Computed properties of In4PNSb2 (Amm2)

In4PNSb2 was modelled from In4PAsSb2 (Amm2; itself made from InAs by substitution) by replacing As by N.

The geometry is from r2SCAN (500 eV cutoff) under symmetry constraints. Values from the hybrid HSE06 and PBEsol follow a separate relaxation.

Computing times, on virtual CPUs of a shared AMD EPYC server
Method | k-points | One run
r2SCAN | 9×6×6 | 1.9 min on 1 CPU
PBEsol | 9×6×6 | 65 s on 1 CPU
HSE06 | 9×6×6 | 70 s on 8 CPUs
HISS | 9×6×6 | 71 s on 8 CPUs
One run is the wall time to compute the 8-atom cell from scratch, at fixed geometry with those k-points, plus any analysis of its bands, orbitals and charges, which differs between methods.

The formation energy's elemental references include orthorhombic P. The hardness isn't simulated, but is estimated as 0.151 times the shear modulus, by Teter's empirical rule. In tests on known covalent crystals, that was typically within 20% of the measured hardness, and at times 50% off. It leaves out the hardening of real samples by alloying, dopants and other defects. HSE06 tends to make a metal's bands too wide and its moments too large, so a GGA is often nearer to measurement. The density of states is a broadened average over interpolated bands, and can be 20% or more from the value at the Fermi level itself.

The crystal is orthorhombic, Amm2 (No. 38), with a = 4.177 Å, b = 8.480 Å, c = 12.213 Å. Its sites are P 2b (1/2, 0, 0.4968); N 2b (1/2, 0, 0.9992); In 4e (1/2, 0.277, 0.4002), 2a (0, 0, 0.6148), 2a (0, 0, 0.0892); Sb 4d (0, 0.244, 0.2498).

At 0 K, r2SCAN finds no imaginary vibration at the zone centre.

Property | r2SCAN | HSE06 | PBEsol
Formation energy (eV/atom) | −0.002 | 0.074 | 0.119
Volume per atom (Å³) | 27.04 | 26.90 | 26.56
Bulk modulus (GPa) | n/a | 59 | 57
Vickers hardness estimate (GPa) | n/a | 3.4 | 1.9
Density of states at E_F (states/eV per atom) | 0.26 | 0.18 | 0.31
Shear modulus (GPa) | n/a | 22 | 13

It has no band gap in r2SCAN, and the states at the Fermi level are mainly Sb p and In p. It has none in HSE06 or HISS either.